Crystal record: Al2AsPSe8 (C2)

This crystal was modelled from AuPSe4 (P-1) by replacing 50% of the P by As in an ordered pattern, then replacing Au by Sc, then replacing Sc by Al.

Method
We optimised the atoms and lattice with plane-wave rVV10 in our DFT code, keeping the symmetry. For comparison we relaxed it with the hybrid HSE06+D3(BJ) (our DFT code).

Computing times, on virtual CPUs of a shared AMD EPYC server
Method | k-points | One run
rVV10 (our DFT code) | 4×3×4 | 59 s on 1 CPU
r2SCAN+D3(BJ) (our DFT code) | 4×3×4 | 89 s on 1 CPU
PBE0 (VASP) | 2×2×2 | not given
HSE06+D3(BJ) (our DFT code) | 3×2×3 | 1.8 min on 2 CPUs
HSE06+D3(BJ) (VASP) | 2×2×2 | not given
One run is the wall time to compute the 12-atom cell from scratch, at fixed geometry with those k-points, plus any analysis of its bands, orbitals and charges, which differs between methods. Semilocal runs correct the energies, forces and stresses of HSE06+D3(BJ) (our DFT code) for a coarse k-mesh, and a single run's time leaves them out.

An atom moved by 1.0 Å as the cell relaxed, so its bonds may not be those that it was built with. The cell's proportions changed by 62% as it relaxed. The formation energy's elemental references include orthorhombic P. HSE06+D3(BJ) (our DFT code): In tests on layered crystals, this functional made a layer's own lattice about 1% too small, and put the layers about 3% too close. The HSE06+D3(BJ) k-mesh is coarse, which can put its gap about 0.05 eV off. The geometry comes from the rVV10 functional, which tends to make lattice constants too large, by up to about 3%.

Properties
Property | Method and value
Band gap (eV) | rVV10 gives 0.41, HSE06+D3(BJ) gives 1.64
Formation energy (eV/atom) | rVV10 gives −0.310, HSE06+D3(BJ) gives −0.398
Volume per atom (Å³) | rVV10 gives 26.88, HSE06+D3(BJ) gives 25.09
Bulk modulus (GPa) | rVV10 gives 21

In rVV10 the gap is indirect; the valence edge is mainly Se p; the conduction edge is mainly Se p.

Stability
At 0 K, rVV10 finds no imaginary vibration at the zone centre.

Structure
The crystal is monoclinic (C2). Its primitive cell in extended XYZ format, in Å:
12
Lattice="6.3245 -0.532 0.8184 0.6138 8.0252 -0.8301 0.7064 0.7324 6.318" pbc="T T T"
As 1.937 6.417 3.676
P 6.012 1.817 2.938
Se 1.865 1.784 1.759
Se 5.929 6.334 4.91
Se 2.4 5.915 1.365
Se 5.602 2.433 5.094
Se 2.925 8.436 4.52
Se 4.797 -0.016 2.377
Se 2.822 4.452 4.734
Se 5.418 3.599 1.664
Al 6.267 0.448 6.398
Al 3.103 3.822 2.386